Monoclinic PbGeF4 from first principles

PbGeF4 was derived from SnGeF4 (P21; itself made from SnF2 by substitution) by replacing Sn by Pb.

How was it computed?
The DFT code relaxed the cell in rVV10, with the DFT code's soft PAW datasets, plane waves to 420 eV, Gaussian smearing of 0.02 eV. That geometry also served for the hybrid PBE0. A copy was also relaxed with r2SCAN+rVV10.

Computing times, on virtual CPUs of a shared Intel Xeon (Granite Rapids) server
Method | k-points | One run
rVV10 | 5×6×4 | 2.9 min on 1 CPU
r2SCAN+rVV10 | 5×6×4 | 72 s on 1 CPU
PBE0 | 3×3×2 | 3.1 min on 1 CPU
One run is the wall time to compute the 12-atom cell from scratch, at fixed geometry with those k-points, plus any analysis of its bands, orbitals and charges, which differs between methods.

The cell's proportions changed by 25% as it relaxed. The PBE0 k-mesh misses a band edge, which was reached by a step of 0.08 eV along the rVV10 bands. Spin-orbit coupling is left out of the properties listed below, though the crystal holds Pb. In rVV10, the conduction edge lies off the points of symmetry and was only roughly located, which at times puts the electron mass 10% or more off. The geometry comes from the rVV10 functional, which tends to make lattice constants too large, by up to about 3%.

What does the calculation predict?
Property | rVV10 | PBE0 | r2SCAN+rVV10
Band gap (eV) | 3.71 | 5.68 | 3.88
Formation energy (eV/atom) | −2.369 | n/a | −2.409
Volume per atom (Å³) | 15.67 | n/a | 15.14
Harmonic-mean electron mass (m_e) | 1.130 | n/a | 0.973

In rVV10 the gap is indirect; the valence edge is mainly F p and Ge s.

Where are the atoms?
The crystal is monoclinic (P21). Its primitive cell in POSCAR format:
PbGeF4
1.0
5.9062 0 -0.0496
0 4.0961 0
-0.0774 0 7.7751
F Ge Pb
8 2 2
Direct
0.5127 0.0265 0.7964
0.4873 0.5265 0.2036
0.0512 0.0686 0.6914
0.9488 0.5686 0.3086
0.8214 0.4815 0.9563
0.1786 0.9815 0.0437
0.3401 0.5581 0.5482
0.6599 0.0581 0.4518
0.2516 0.2911 0.8691
0.7484 0.7911 0.1309
0.7397 0.5742 0.6268
0.2603 0.0742 0.3732

Ge has 3 F at 1.91 to 2.02 Å.